Relaxed structures: MgZn2O3

The Mg and Zn atoms of MgZn2O3 were arranged in different patterns on the sites that they share. All patterns used one cell of 12 atoms with 6 of these sites, and the atoms and the lattice relaxed.

MgZn2O3 (P21/m), relaxed in PBE:
{"group": "P2_1/m", "cell": {"a": 5.265, "b": 3.049, "c": 7.458, "beta": 90.01}, "sites": [["Mg", "2e", 0.4156, 0.75, 0.1685], ["O", "2e", 0.0855, 0.75, 0.3317], ["O", "2e", 0.2575, 0.25, 0.0027], ["O", "2e", 0.4204, 0.75, 0.6705], ["Zn", "2e", 0.0835, 0.75, 0.8365], ["Zn", "2e", 0.2488, 0.25, 0.5041]]}

MgZn2O3 (P-3m1), relaxed in PBE:
{"group": "P-3m1", "cell": {"a": 3.048, "c": 7.438}, "sites": [["Mg", "1b", 0, 0, 0.5], ["O", "1a", 0, 0, 0], ["O", "2d", "1/3", "2/3", 0.3394], ["Zn", "2d", "1/3", "2/3", 0.8314]]}
